Relaxed structures: Zr2Pt2Ga

Films of Zr2Pt2Ga with (100) faces were cut to different thicknesses. Each has the bulk's composition, and bare surfaces. Indices refer to the conventional cell of the ordered crystal (C2/c). The in-plane lattice was held at the bulk's, and all atoms relaxed.

Zr2Pt2Ga (C2/c), relaxed in PBEsol:
{"group": "C2/c", "cell": {"a": 9.31, "b": 5.605, "c": 7.087, "beta": 108.25}, "sites": [["Ga", "4e", 0, 0.266, 0.75], ["Pt", "8f", 0.122, 0.3769, 0.4787], ["Zr", "8f", 0.1612, 0.12, 0.1497]]}

The (100) surface of Zr2Pt2Ga (C2/c), 4.4 Å film, relaxed in r2SCAN:
10
Lattice="7.1132 0 0 0 5.6587 0 0 0 15.8482" pbc="T T F"
Pt 4.622 1.311 6.613
Pt 1.065 4.348 6.613
Zr 2.01 1.745 6.759
Zr 5.567 3.914 6.759
Ga 6.798 0.693 7.924
Ga 3.241 4.966 7.924
Zr 4.472 1.745 9.089
Zr 0.915 3.914 9.089
Pt 1.86 1.311 9.235
Pt 5.417 4.348 9.235

The (100) surface of Zr2Pt2Ga (C2/c), 4.4 Å film, relaxed in PBEsol:
10
Lattice="7.0864 0 0 0 5.6047 0 0 0 15.8482" pbc="T T F"
Pt 4.601 1.261 6.616
Pt 1.058 4.344 6.616
Zr 2.012 1.746 6.77
Zr 5.555 3.858 6.77
Ga 6.772 0.71 7.924
Ga 3.229 4.895 7.924
Zr 4.446 1.746 9.078
Zr 0.903 3.858 9.078
Pt 1.857 1.261 9.233
Pt 5.4 4.344 9.233

The (100) surface of Zr2Pt2Ga (C2/c), 8.8 Å film, relaxed in r2SCAN:
20
Lattice="7.1132 0 0 0 5.6587 0 0 0 20.2694" pbc="T T F"
Zr 2.16 2.072 6.645
Zr 5.717 3.587 6.645
Pt 4.528 0.994 6.766
Pt 0.972 4.665 6.766
Ga 6.841 1.105 7.761
Ga 3.285 4.554 7.761
Pt 1.925 0.705 9.039
Pt 5.482 4.954 9.039
Zr 4.452 2.157 9.268
Zr 0.896 3.502 9.268
Zr 7.05 0.673 11.001
Zr 3.493 4.986 11.001
Pt 2.464 2.125 11.23
Pt 6.02 3.534 11.23
Ga 4.661 1.725 12.509
Ga 1.104 3.934 12.509
Pt 6.973 1.836 13.504
Pt 3.417 3.823 13.504
Zr 2.229 0.758 13.625
Zr 5.785 4.901 13.625

The (100) surface of Zr2Pt2Ga (C2/c), 8.8 Å film, relaxed in PBEsol:
20
Lattice="7.0864 0 0 0 5.6047 0 0 0 20.2694" pbc="T T F"
Zr 2.134 2.063 6.671
Zr 5.677 3.541 6.671
Pt 4.488 0.957 6.812
Pt 0.945 4.648 6.812
Ga 6.801 1.135 7.8
Ga 3.258 4.47 7.8
Pt 1.928 0.707 9.035
Pt 5.471 4.898 9.035
Zr 4.427 2.132 9.289
Zr 0.884 3.473 9.289
Zr 7.032 0.671 10.98
Zr 3.488 4.934 10.98
Pt 2.444 2.096 11.235
Pt 5.988 3.509 11.235
Ga 4.658 1.668 12.47
Ga 1.115 3.937 12.47
Pt 6.97 1.846 13.458
Pt 3.427 3.759 13.458
Zr 2.238 0.739 13.598
Zr 5.781 4.866 13.598

The (100) surface of Zr2Pt2Ga (C2/c), 13.3 Å film, relaxed in r2SCAN:
30
Lattice="7.1132 0 0 0 5.6587 0 0 0 24.6907" pbc="T T F"
Zr 2.184 2.08 6.605
Zr 5.741 3.579 6.605
Pt 4.555 0.995 6.738
Pt 0.998 4.664 6.738
Ga 6.861 1.095 7.727
Ga 3.304 4.564 7.727
Pt 1.95 0.745 9.011
Pt 5.507 4.914 9.011
Zr 4.442 2.149 9.243
Zr 0.885 3.51 9.243
Zr 7.065 0.666 10.918
Zr 3.508 4.993 10.918
Pt 2.438 2.174 11.236
Pt 5.995 3.484 11.236
Ga 4.704 1.525 12.345
Ga 1.147 4.134 12.345
Pt 6.97 2.174 13.455
Pt 3.414 3.484 13.455
Zr 2.343 0.666 13.773
Zr 5.9 4.993 13.773
Zr 4.966 2.149 15.448
Zr 1.41 3.51 15.448
Pt 0.345 0.745 15.68
Pt 3.901 4.914 15.68
Ga 2.547 1.095 16.963
Ga 6.104 4.564 16.963
Pt 4.853 0.995 17.953
Pt 1.297 4.664 17.953
Zr 0.111 2.08 18.086
Zr 3.667 3.579 18.086

The (100) surface of Zr2Pt2Ga (C2/c), 13.3 Å film, relaxed in PBEsol:
30
Lattice="7.0864 0 0 0 5.6047 0 0 0 24.6907" pbc="T T F"
Zr 2.124 2.079 6.662
Zr 5.667 3.526 6.662
Pt 4.474 0.952 6.828
Pt 0.931 4.653 6.828
Ga 6.79 1.138 7.801
Ga 3.247 4.467 7.801
Pt 1.932 0.737 9.028
Pt 5.476 4.867 9.028
Zr 4.402 2.131 9.301
Zr 0.858 3.474 9.301
Zr 7.026 0.666 10.923
Zr 3.482 4.938 10.923
Pt 2.404 2.131 11.268
Pt 5.947 3.474 11.268
Ga 4.686 1.488 12.345
Ga 1.143 4.117 12.345
Pt 6.969 2.131 13.423
Pt 3.426 3.474 13.423
Zr 2.347 0.666 13.767
Zr 5.89 4.938 13.767
Zr 4.971 2.131 15.39
Zr 1.428 3.474 15.39
Pt 0.354 0.737 15.663
Pt 3.897 4.867 15.663
Ga 2.582 1.138 16.89
Ga 6.126 4.467 16.89
Pt 4.899 0.952 17.862
Pt 1.356 4.653 17.862
Zr 0.162 2.079 18.029
Zr 3.705 3.526 18.029

The (100) surface of Zr2Pt2Ga (C2/c), 17.7 Å film, relaxed in r2SCAN:
40
Lattice="7.1132 0 0 0 5.6587 0 0 0 29.112" pbc="T T F"
Zr 2.172 2.088 6.591
Zr 5.729 3.571 6.591
Pt 4.536 0.984 6.735
Pt 0.98 4.675 6.735
Ga 6.847 1.11 7.719
Ga 3.29 4.548 7.719
Pt 1.946 0.75 8.992
Pt 5.503 4.909 8.992
Zr 4.431 2.153 9.235
Zr 0.874 3.506 9.235
Zr 7.054 0.664 10.887
Zr 3.497 4.994 10.887
Pt 2.435 2.176 11.227
Pt 5.991 3.483 11.227
Ga 4.695 1.521 12.322
Ga 1.138 4.138 12.322
Pt 6.99 2.136 13.422
Pt 3.434 3.523 13.422
Zr 2.323 0.672 13.758
Zr 5.88 4.986 13.758
Zr 4.992 2.157 15.354
Zr 1.435 3.502 15.354
Pt 0.324 0.694 15.69
Pt 3.881 4.965 15.69
Ga 2.62 1.308 16.79
Ga 6.176 4.35 16.79
Pt 4.88 0.653 17.885
Pt 1.323 5.005 17.885
Zr 0.261 2.165 18.225
Zr 3.817 3.494 18.225
Zr 2.884 0.677 19.877
Zr 6.44 4.982 19.877
Pt 5.368 2.079 20.12
Pt 1.811 3.579 20.12
Ga 0.468 1.719 21.393
Ga 4.024 3.94 21.393
Pt 2.778 1.846 22.377
Pt 6.335 3.813 22.377
Zr 5.143 0.741 22.521
Zr 1.586 4.917 22.521

The (100) surface of Zr2Pt2Ga (C2/c), 17.7 Å film, relaxed in PBEsol:
40
Lattice="7.0864 0 0 0 5.6047 0 0 0 29.112" pbc="T T F"
Zr 2.117 2.08 6.667
Zr 5.66 3.524 6.667
Pt 4.467 0.945 6.838
Pt 0.923 4.66 6.838
Ga 6.782 1.147 7.811
Ga 3.239 4.458 7.811
Pt 1.928 0.74 9.031
Pt 5.471 4.865 9.031
Zr 4.392 2.132 9.307
Zr 0.849 3.473 9.307
Zr 7.012 0.667 10.921
Zr 3.468 4.938 10.921
Pt 2.396 2.132 11.275
Pt 5.939 3.473 11.275
Ga 4.669 1.488 12.344
Ga 1.126 4.117 12.344
Pt 6.966 2.105 13.421
Pt 3.423 3.499 13.421
Zr 2.317 0.67 13.774
Zr 5.86 4.934 13.774
Zr 4.97 2.132 15.338
Zr 1.427 3.473 15.338
Pt 0.321 0.697 15.691
Pt 3.864 4.908 15.691
Ga 2.618 1.315 16.768
Ga 6.161 4.29 16.768
Pt 4.891 0.671 17.837
Pt 1.348 4.934 17.837
Zr 0.275 2.135 18.191
Zr 3.818 3.469 18.191
Zr 2.895 0.671 19.805
Zr 6.438 4.934 19.805
Pt 5.359 2.062 20.081
Pt 1.816 3.542 20.081
Ga 0.505 1.655 21.301
Ga 4.048 3.949 21.301
Pt 2.82 1.858 22.274
Pt 6.364 3.747 22.274
Zr 5.17 0.722 22.445
Zr 1.627 4.883 22.445
